Monoclinic HfSnPtS6 from first principles

This crystal was built from Sn2PtS6 (C2/m; itself made from SnS2 by substitution) by replacing 50% of the Sn by Hf in an ordered pattern.

How was it computed?
r2SCAN+D3(BJ): meta-GGA DFT (VASP), gave the structure
HSE06@PBE: hybrid DFT (GPAW), at the r2SCAN+D3(BJ) geometry

Computing times, on virtual CPUs of a shared Intel Xeon server
Method | k-points | One run
r2SCAN+D3(BJ) (VASP) | 8×8×3 | not given
r2SCAN+D3(BJ) (GPAW) | 8×8×3 | 4.6 min on 8 CPUs
GLLB-SC (GPAW) | 8×8×3 | 3.6 min on 2 CPUs
HSE06@PBE (GPAW) | 4×4×2 | 6 min on 2 CPUs
One run is the wall time to compute the 9-atom cell from scratch, at fixed geometry with those k-points, plus any analysis of its bands, orbitals and charges, which differs between methods.

Spin-orbit coupling is left out of the properties listed below, though the crystal holds Pt. The formation energy's elemental references include the S8 molecule.

What does the calculation predict?
Property | Method and value
Band gap (eV) | r2SCAN+D3(BJ) gives 1.45, HSE06@PBE gives 1.98
Formation energy (eV/atom) | r2SCAN+D3(BJ) gives −0.962
Volume per atom (Å³) | r2SCAN+D3(BJ) gives 21.33
Harmonic-mean electron mass (m_e) | r2SCAN+D3(BJ) gives 1.108

In r2SCAN+D3(BJ) the gap is indirect; the valence edge is mainly S p; the conduction edge is mainly Pt d and S p.

What is known of its stability?
At 0 K, the machine-learned potential MACE-MPA-0+D3(BJ) finds no imaginary vibration in a supercell of 72 atoms. Its r2SCAN+D3(BJ) energy of mixing from Sn2PtS6 and Hf2PtS6 in the C2/m structure is +15 meV/atom.

Where are the atoms?
data_HfSnPtS6
_symmetry_space_group_name_H-M 'Cm'
_symmetry_Int_Tables_number 8
_cell_length_a 13.377
_cell_length_b 3.603
_cell_length_c 8.249
_cell_angle_alpha 90
_cell_angle_beta 105.05
_cell_angle_gamma 90
loop_
_atom_site_label
_atom_site_fract_x
_atom_site_fract_y
_atom_site_fract_z
S1 0.5328 0 0.3157
S2 0.1421 0 0.0418
S3 0.1774 0 0.6244
S4 0.8104 0 0.3711
S5 0.8594 0 0.9681
S6 0.4721 0 0.6676
Hf1 0.3438 0 0.1813
Sn1 0.6641 0 0.8383
Pt1 0.998 0 0.4918